Relaxed structures: Zr2Au3In3

In Zr2Au3In3, a fraction x of the Zr atoms was replaced by Hf. Every composition used one cell of 16 atoms with 4 of these sites, and the atoms and the lattice relaxed.

Zr2Au3In3 (P-4m2), relaxed in PBE:
{"group": "P-4m2", "cell": {"a": 4.307, "c": 8.85}, "sites": [["Au", "1c", 0.5, 0.5, 0.5], ["Au", "2g", 0, 0.5, 0.7421], ["In", "1b", 0.5, 0.5, 0], ["In", "2g", 0, 0.5, 0.2556], ["Zr", "1a", 0, 0, 0], ["Zr", "1d", 0, 0, 0.5]]}

Hf2Au3In3 (P-4m2), relaxed in PBE:
{"group": "P-4m2", "cell": {"a": 4.29, "c": 8.818}, "sites": [["Au", "1c", 0.5, 0.5, 0.5], ["Au", "2g", 0, 0.5, 0.7422], ["Hf", "1a", 0, 0, 0], ["Hf", "1d", 0, 0, 0.5], ["In", "1b", 0.5, 0.5, 0], ["In", "2g", 0, 0.5, 0.2549]]}
